Relaxed structures: ThCu2Sn2

In ThCu2Sn2, every Sn atom was replaced by Si, Ge or Pb. Each began in the structure of ThCu2Sn2, and the atoms and the lattice relaxed within its symmetry.

ThCu2Sn2 (P4/nmm), unstable to distortion according to a learned potential, relaxed in r2SCAN+SOC:
{"group": "P4/nmm", "origin": 2, "cell": {"a": 4.437, "c": 10.543}, "sites": [["Cu", "2a", 0.25, 0.75, 0], ["Cu", "2c", 0.25, 0.25, 0.6358], ["Sn", "2b", 0.25, 0.75, 0.5], ["Sn", "2c", 0.25, 0.25, 0.8721], ["Th", "2c", 0.25, 0.25, 0.2399]]}

ThCu2Si2 (P4/nmm), relaxed in PBEsol:
{"group": "P4/nmm", "origin": 2, "cell": {"a": 4.098, "c": 9.654}, "sites": [["Cu", "2a", 0.25, 0.75, 0], ["Cu", "2c", 0.25, 0.25, 0.6271], ["Si", "2b", 0.25, 0.75, 0.5], ["Si", "2c", 0.25, 0.25, 0.8712], ["Th", "2c", 0.25, 0.25, 0.2473]]}

ThCu2Si2 (P4/nmm), relaxed in r2SCAN+SOC:
{"group": "P4/nmm", "origin": 2, "cell": {"a": 4.123, "c": 9.738}, "sites": [["Cu", "2a", 0.25, 0.75, 0], ["Cu", "2c", 0.25, 0.25, 0.6266], ["Si", "2b", 0.25, 0.75, 0.5], ["Si", "2c", 0.25, 0.25, 0.8709], ["Th", "2c", 0.25, 0.25, 0.247]]}

ThCu2Ge2 (P4/nmm), relaxed in PBEsol:
{"group": "P4/nmm", "origin": 2, "cell": {"a": 4.184, "c": 9.792}, "sites": [["Cu", "2a", 0.25, 0.75, 0], ["Cu", "2c", 0.25, 0.25, 0.6289], ["Ge", "2b", 0.25, 0.75, 0.5], ["Ge", "2c", 0.25, 0.25, 0.8701], ["Th", "2c", 0.25, 0.25, 0.2453]]}

ThCu2Ge2 (P4/nmm), relaxed in r2SCAN+SOC:
{"group": "P4/nmm", "origin": 2, "cell": {"a": 4.215, "c": 9.88}, "sites": [["Cu", "2a", 0.25, 0.75, 0], ["Cu", "2c", 0.25, 0.25, 0.6284], ["Ge", "2b", 0.25, 0.75, 0.5], ["Ge", "2c", 0.25, 0.25, 0.8694], ["Th", "2c", 0.25, 0.25, 0.2451]]}

ThCu2Pb2 (P4/nmm), unstable to distortion according to a learned potential, relaxed in PBEsol:
{"group": "P4/nmm", "origin": 2, "cell": {"a": 4.54, "c": 10.497}, "sites": [["Cu", "2a", 0.25, 0.75, 0], ["Cu", "2c", 0.25, 0.25, 0.6355], ["Pb", "2b", 0.25, 0.75, 0.5], ["Pb", "2c", 0.25, 0.25, 0.8736], ["Th", "2c", 0.25, 0.25, 0.2328]]}

ThCu2Pb2 (P4/nmm), unstable to distortion according to a learned potential, relaxed in r2SCAN+SOC:
{"group": "P4/nmm", "origin": 2, "cell": {"a": 4.578, "c": 10.536}, "sites": [["Cu", "2a", 0.25, 0.75, 0], ["Cu", "2c", 0.25, 0.25, 0.6342], ["Pb", "2b", 0.25, 0.75, 0.5], ["Pb", "2c", 0.25, 0.25, 0.8728], ["Th", "2c", 0.25, 0.25, 0.2335]]}

ThCu2Pb2 (P4/nmm), held on the lattice of ThCu2Sn2, relaxed in r2SCAN:
{"group": "P4/nmm", "origin": 2, "cell": {"a": 4.442, "c": 10.533}, "sites": [["Cu", "2a", 0.25, 0.75, 0], ["Cu", "2c", 0.25, 0.25, 0.6372], ["Pb", "2b", 0.25, 0.75, 0.5], ["Pb", "2c", 0.25, 0.25, 0.8721], ["Th", "2c", 0.25, 0.25, 0.2372]]}

ThCu2Pb2 (P4/nmm), held on the lattice of ThCu2Sn2, relaxed in PBEsol:
{"group": "P4/nmm", "origin": 2, "cell": {"a": 4.401, "c": 10.449}, "sites": [["Cu", "2a", 0.25, 0.75, 0], ["Cu", "2c", 0.25, 0.25, 0.6377], ["Pb", "2b", 0.25, 0.75, 0.5], ["Pb", "2c", 0.25, 0.25, 0.8725], ["Th", "2c", 0.25, 0.25, 0.2376]]}

ThCu2Pb2 (P4/nmm), held on the lattice of ThCu2Sn2, relaxed in r2SCAN+SOC:
{"group": "P4/nmm", "origin": 2, "cell": {"a": 4.437, "c": 10.543}, "sites": [["Cu", "2a", 0.25, 0.75, 0], ["Cu", "2c", 0.25, 0.25, 0.637], ["Pb", "2b", 0.25, 0.75, 0.5], ["Pb", "2c", 0.25, 0.25, 0.8715], ["Th", "2c", 0.25, 0.25, 0.2384]]}
